Relaxed structures: Ge2Sb2Te5

Hydrostatic pressure was applied to Ge2Sb2Te5. The atoms and the lattice relaxed at each pressure.

Ge2Sb2Te5 (P-3m1), at 1.5 GPa, relaxed in rev-vdW-DF2 (Quantum ESPRESSO):
{"group": "P-3m1", "cell": {"a": 4.238, "c": 16.835}, "sites": [["Ge", "2d", "1/3", "2/3", 0.8992], ["Sb", "2c", 0, 0, 0.319], ["Te", "1a", 0, 0, 0], ["Te", "2d", "1/3", "2/3", 0.1995], ["Te", "2d", "1/3", "2/3", 0.578]]}

Ge2Sb2Te5 (P-3m1), at 3 GPa, relaxed in rev-vdW-DF2 (Quantum ESPRESSO):
{"group": "P-3m1", "cell": {"a": 4.201, "c": 16.645}, "sites": [["Ge", "2d", "1/3", "2/3", 0.8985], ["Sb", "2c", 0, 0, 0.3202], ["Te", "1a", 0, 0, 0], ["Te", "2d", "1/3", "2/3", 0.2003], ["Te", "2d", "1/3", "2/3", 0.5753]]}

Ge2Sb2Te5 (P-3m1), at 4.5 GPa, relaxed in rev-vdW-DF2 (Quantum ESPRESSO):
{"group": "P-3m1", "cell": {"a": 4.168, "c": 16.505}, "sites": [["Ge", "2d", "1/3", "2/3", 0.8986], ["Sb", "2c", 0, 0, 0.3206], ["Te", "1a", 0, 0, 0], ["Te", "2d", "1/3", "2/3", 0.2003], ["Te", "2d", "1/3", "2/3", 0.5739]]}
